Relaxed structures: SrMg2Bi2

Films of SrMg2Bi2 with (11-20) faces were cut to different thicknesses. Each has the bulk's composition, and bare surfaces. Indices refer to the conventional cell of the ordered crystal (P-3m1). The in-plane lattice was held at the bulk's, and all atoms relaxed.

The (11-20) surface of SrMg2Bi2 (P-3m1), 4.8 Å film, relaxed in PBEsol (Quantum ESPRESSO):
10
Lattice="7.8787 0 0 0 8.3013 0 0 0 15.3962" pbc="T T F"
Bi 5.871 1.454 6.296
Bi 2.007 6.848 6.296
Mg 2.996 1.216 6.84
Mg 4.883 7.086 6.84
Sr 0 4.151 6.875
Sr 0 0 8.521
Mg 4.883 2.935 8.556
Mg 2.996 5.366 8.556
Bi 2.007 2.697 9.1
Bi 5.871 5.604 9.1

The (11-20) surface of SrMg2Bi2 (P-3m1), 7.2 Å film, relaxed in PBEsol (Quantum ESPRESSO):
15
Lattice="7.8787 0 0 0 8.3013 0 0 0 17.7923" pbc="T T F"
Bi 5.88 1.438 6.306
Bi 1.998 6.864 6.306
Sr 0 4.151 6.647
Mg 3.042 1.196 6.764
Mg 4.837 7.106 6.764
Sr 0 0 8.896
Mg 5.082 2.585 8.896
Bi 1.99 2.85 8.896
Bi 5.888 5.452 8.896
Mg 2.797 5.716 8.896
Mg 3.042 1.196 11.028
Mg 4.837 7.106 11.028
Sr 0 4.151 11.146
Bi 5.88 1.438 11.486
Bi 1.998 6.864 11.486

The (11-20) surface of SrMg2Bi2 (P-3m1), 9.6 Å film, relaxed in PBEsol (Quantum ESPRESSO):
20
Lattice="7.8787 0 0 0 8.3013 0 0 0 20.1885" pbc="T T F"
Bi 5.851 1.467 6.32
Bi 2.028 6.835 6.32
Sr 0 4.151 6.718
Mg 3.016 1.196 6.786
Mg 4.863 7.106 6.786
Sr 0 0 8.724
Mg 4.973 2.727 8.815
Mg 2.906 5.574 8.815
Bi 1.956 2.794 8.939
Bi 5.922 5.507 8.939
Bi 5.922 1.357 11.25
Bi 1.956 6.945 11.25
Mg 2.906 1.424 11.374
Mg 4.973 6.878 11.374
Sr 0 4.151 11.464
Mg 4.863 2.955 13.403
Mg 3.016 5.346 13.403
Sr 0 0 13.471
Bi 2.028 2.684 13.869
Bi 5.851 5.617 13.869
